Computed properties of CoPd3Cu2Sn6 (P-3m1)

This crystal was derived from CoAu3Cu2Sn6 (P-3m1; itself made from SnCu by substitution) by replacing Au by Pd.

The DFT code relaxed the cell in PBEsol, with the DFT code's soft PAW datasets, plane waves to 420 eV, Gaussian smearing of 0.1 eV. A copy was also relaxed with the machine-learned potential MACE-MPA-0 and r2SCAN.

Computing times, on virtual CPUs of a shared Intel Xeon (Granite Rapids) server
Method | k-points | One run
PBEsol | 9×9×2 | 2.3 min on 1 CPU
r2SCAN | 9×9×2 | 82 s on 1 CPU
MACE-MPA-0 | n/a | under 1 s on 1 CPU
One run is the wall time to compute the 12-atom cell from scratch, at fixed geometry with those k-points, plus any analysis of its bands, orbitals and charges, which differs between methods.

The density of states is a broadened average over interpolated bands, and can be 20% or more from the value at the Fermi level itself. The properties listed below are for a state with no moment on Co.

The crystal is trigonal (P-3m1). Its primitive cell in POSCAR format:
CoPd3Cu2Sn6
1.0
4.048 0 0
-2.024 3.5057 0
0 0 15.7886
Co Cu Sn Pd
1 2 6 3
Direct
0 0 0
0 0 0.1566
0 0 0.8434
0.3333 0.6667 0.0716
0.6667 0.3333 0.238
0.3333 0.6667 0.4124
0.6667 0.3333 0.5876
0.3333 0.6667 0.762
0.6667 0.3333 0.9284
0 0 0.3238
0 0 0.5
0 0 0.6762

Property | Method and value
Formation energy (eV/atom) | PBEsol gives −0.309, MACE-MPA-0 gives −0.269, r2SCAN gives −0.219
Volume per atom (Å³) | PBEsol gives 18.67, MACE-MPA-0 gives 19.66, r2SCAN gives 19.01
Bulk modulus (GPa) | MACE-MPA-0 gives 89
Density of states within 0.4 eV of E_F (states/eV per atom) | PBEsol gives 0.50, r2SCAN gives 0.48

It has no band gap in PBEsol, and the states at the Fermi level are mainly Sn p and Co d.

At 0 K, MACE-MPA-0 finds no imaginary vibration in a supercell of 48 atoms.